Computed properties of HfZrTi6N8 (Fmmm)

This crystal was derived from HfTi3N4 (Pmmm; itself made from TiN by substitution) by replacing 50% of the Hf by Zr in an ordered pattern.

How was it computed?
The geometry is from r2SCAN (VASP, 520 eV cutoff) under symmetry constraints. Values from PBEsol (Quantum ESPRESSO) and the machine-learned potential PET-OMat-S follow a separate relaxation.

Computing times, on virtual CPUs of a shared Intel Xeon server
Method | k-points | One run
r2SCAN (VASP) | 6×6×6 | not given
r2SCAN (GPAW) | 6×6×6 | 20 min on 8 CPUs
PBEsol (Quantum ESPRESSO) | 6×6×6 | not given
LAK (VASP) | 6×6×6 | not given
mBEEF (VASP) | 6×6×6 | not given
PET-OMat-S | n/a | under 1 s on 1 CPU
One run is the wall time to compute the 16-atom cell from scratch, at fixed geometry with those k-points, plus any analysis of its bands, orbitals and charges, which differs between methods.

The density of states is a broadened average over interpolated bands, and can be 20% or more from the value at the Fermi level itself. The k-mesh alone can make changes of about 3% in the density of states, so its trend here is hardly resolved.

Where are the atoms?
The crystal is orthorhombic, Fmmm (No. 69), with a = 6.132 Å, b = 8.669 Å, c = 12.248 Å. Its sites are N 16n (0.247, 0, 0.1294), 8h (0, 0.248, 0), 8c (0, 1/4, 1/4); Ti 16j (1/4, 1/4, 0.1309), 8i (0, 0, 0.2502); Zr 4b (0, 0, 1/2); Hf 4a (0, 0, 0).

What does the calculation predict?
Formation energy (eV/atom): r2SCAN gives −1.951, PBEsol gives −1.925, PET-OMat-S gives −1.763
Volume per atom (Å³): r2SCAN gives 10.17, PBEsol gives 9.94, PET-OMat-S gives 10.28
Bulk modulus (GPa): PET-OMat-S gives 254
Density of states within 0.4 eV of E_F (states/eV per atom): r2SCAN gives 0.40, PBEsol gives 0.39

It has no band gap in r2SCAN, and the states at the Fermi level are mainly Ti d.

What is known of its stability?
At 0 K, PET-OMat-S finds no imaginary vibration in a supercell of 64 atoms.